Relaxed structures: InAl3N4

Biaxial strain was applied to InAl3N4 in the (001) plane. Positive strain is tensile. Indices refer to the conventional cell of the ordered crystal (Amm2). The atoms and the rest of the lattice relaxed, so that the only stress is the imposed one.

InAl3N4 (Amm2), -1.5% biaxial strain in the (001) plane, relaxed in r2SCAN (VASP):
{"group": "Amm2", "cell": {"a": 3.145, "b": 6.324, "c": 9.225}, "sites": [["Al", "2a", 0, 0, 0.498], ["Al", "4e", 0.5, 0.2487, 0.2503], ["In", "2a", 0, 0, 0.9995], ["N", "2b", 0.5, 0, 0.1464], ["N", "2b", 0.5, 0, 0.6246], ["N", "4d", 0, 0.2314, 0.3654]]}

InAl3N4 (Amm2), -1.5% biaxial strain in the (001) plane, relaxed in PBEsol (VASP):
{"group": "Amm2", "cell": {"a": 3.149, "b": 6.328, "c": 9.227}, "sites": [["Al", "2a", 0, 0, 0.4982], ["Al", "4e", 0.5, 0.2495, 0.2503], ["In", "2a", 0, 0, 0.9995], ["N", "2b", 0.5, 0, 0.1459], ["N", "2b", 0.5, 0, 0.6246], ["N", "4d", 0, 0.2317, 0.3656]]}

InAl3N4 (Amm2), +1.5% biaxial strain in the (001) plane, relaxed in r2SCAN (VASP):
{"group": "Amm2", "cell": {"a": 3.24, "b": 6.517, "c": 8.918}, "sites": [["Al", "2a", 0, 0, 0.4988], ["Al", "4e", 0.5, 0.2471, 0.2504], ["In", "2a", 0, 0, 0.9981], ["N", "2b", 0.5, 0, 0.1459], ["N", "2b", 0.5, 0, 0.6262], ["N", "4d", 0, 0.2304, 0.3651]]}

InAl3N4 (Amm2), +1.5% biaxial strain in the (001) plane, relaxed in PBEsol (VASP):
{"group": "Amm2", "cell": {"a": 3.245, "b": 6.521, "c": 8.908}, "sites": [["Al", "2a", 0, 0, 0.4988], ["Al", "4e", 0.5, 0.2481, 0.2503], ["In", "2a", 0, 0, 0.9984], ["N", "2b", 0.5, 0, 0.1457], ["N", "2b", 0.5, 0, 0.626], ["N", "4d", 0, 0.2311, 0.3652]]}

InAl3N4 (Amm2), +3% biaxial strain in the (001) plane, relaxed in r2SCAN (VASP):
{"group": "Amm2", "cell": {"a": 3.288, "b": 6.613, "c": 8.75}, "sites": [["Al", "2a", 0, 0, 0.4992], ["Al", "4e", 0.5, 0.2465, 0.2505], ["In", "2a", 0, 0, 0.9975], ["N", "2b", 0.5, 0, 0.1457], ["N", "2b", 0.5, 0, 0.6269], ["N", "4d", 0, 0.2301, 0.3649]]}

InAl3N4 (Amm2), +3% biaxial strain in the (001) plane, relaxed in PBEsol (VASP):
{"group": "Amm2", "cell": {"a": 3.293, "b": 6.617, "c": 8.733}, "sites": [["Al", "2a", 0, 0, 0.4991], ["Al", "4e", 0.5, 0.2476, 0.2504], ["In", "2a", 0, 0, 0.9979], ["N", "2b", 0.5, 0, 0.1457], ["N", "2b", 0.5, 0, 0.6266], ["N", "4d", 0, 0.2309, 0.3649]]}

InAl3N4 (Amm2), +3% biaxial strain in the (001) plane, other dimensions held, relaxed in r2SCAN (VASP):
{"group": "Amm2", "cell": {"a": 3.288, "b": 6.613, "c": 9.076}, "sites": [["Al", "2a", 0, 0, 0.4985], ["Al", "4e", 0.5, 0.2464, 0.2505], ["In", "2a", 0, 0, 0.9985], ["N", "2b", 0.5, 0, 0.1455], ["N", "2b", 0.5, 0, 0.6258], ["N", "4d", 0, 0.2308, 0.3653]]}

InAl3N4 (Amm2), +3% biaxial strain in the (001) plane, other dimensions held, relaxed in PBEsol (VASP):
{"group": "Amm2", "cell": {"a": 3.293, "b": 6.617, "c": 9.072}, "sites": [["Al", "2a", 0, 0, 0.4985], ["Al", "4e", 0.5, 0.2473, 0.2504], ["In", "2a", 0, 0, 0.9988], ["N", "2b", 0.5, 0, 0.1453], ["N", "2b", 0.5, 0, 0.6257], ["N", "4d", 0, 0.2314, 0.3654]]}
